Relaxed structures: TaNb2W8

In TaNb2W8, a fraction x of the W atoms was replaced by Mo. Every composition used one cell of 11 atoms with 8 of these sites, and the atoms and the lattice relaxed.

TaNb2W8 (C2/m), relaxed in PBEsol:
{"group": "C2/m", "cell": {"a": 16.25, "b": 3.174, "c": 7.117, "beta": 105.19}, "sites": [["Nb", "4i", 0.2272, 0.5, 0.6389], ["Ta", "2a", 0, 0, 0], ["W", "4i", 0.0456, 0.5, 0.7236], ["W", "4i", 0.0894, 0, 0.4522], ["W", "4i", 0.1362, 0.5, 0.1804], ["W", "4i", 0.1809, 0, 0.91]]}

TaNb2Mo2W6 (Cm), relaxed in PBEsol:
{"group": "Cm", "cell": {"a": 16.217, "b": 3.171, "c": 7.116, "beta": 105.31}, "sites": [["Mo", "2a", 0.1363, 0.5, 0.1804], ["Mo", "2a", 0.4104, 0.5, 0.5473], ["Nb", "2a", 0.2271, 0.5, 0.6395], ["Nb", "2a", 0.2726, 0, 0.3609], ["Ta", "2a", 0.0008, 0, 0.0013], ["W", "2a", 0.045, 0.5, 0.7225], ["W", "2a", 0.0895, 0, 0.4523], ["W", "2a", 0.1807, 0, 0.9101], ["W", "2a", 0.3193, 0.5, 0.0892], ["W", "2a", 0.3641, 0, 0.8196], ["W", "2a", 0.4542, 0, 0.2769]]}

TaNb2Mo4W4 (C2/m), relaxed in PBEsol:
{"group": "C2/m", "cell": {"a": 16.202, "b": 3.168, "c": 7.097, "beta": 105.22}, "sites": [["Mo", "4i", 0.0455, 0.5, 0.7237], ["Mo", "4i", 0.1362, 0.5, 0.1807], ["Nb", "4i", 0.2279, 0.5, 0.6402], ["Ta", "2a", 0, 0, 0], ["W", "4i", 0.0891, 0, 0.4527], ["W", "4i", 0.1803, 0, 0.9105]]}

TaNb2Mo7W (Cm), relaxed in PBEsol:
{"group": "Cm", "cell": {"a": 16.162, "b": 3.164, "c": 7.089, "beta": 105.34}, "sites": [["Mo", "2a", 0.0894, 0, 0.452], ["Mo", "2a", 0.1363, 0.5, 0.1798], ["Mo", "2a", 0.1806, 0, 0.9106], ["Mo", "2a", 0.3195, 0.5, 0.0895], ["Mo", "2a", 0.3637, 0, 0.8199], ["Mo", "2a", 0.4106, 0.5, 0.5474], ["Mo", "2a", 0.4546, 0, 0.2773], ["Nb", "2a", 0.2268, 0.5, 0.6401], ["Nb", "2a", 0.2732, 0, 0.3595], ["Ta", "2a", 0.4997, 0.5, 0.001], ["W", "2a", 0.0455, 0.5, 0.7228]]}

TaNb2Mo8 (C2/m), relaxed in PBEsol:
{"group": "C2/m", "cell": {"a": 16.155, "b": 3.163, "c": 7.079, "beta": 105.29}, "sites": [["Mo", "4i", 0.0453, 0.5, 0.7231], ["Mo", "4i", 0.0892, 0, 0.4524], ["Mo", "4i", 0.1365, 0.5, 0.1802], ["Mo", "4i", 0.1804, 0, 0.9106], ["Nb", "4i", 0.2267, 0.5, 0.6403], ["Ta", "2a", 0, 0, 0]]}
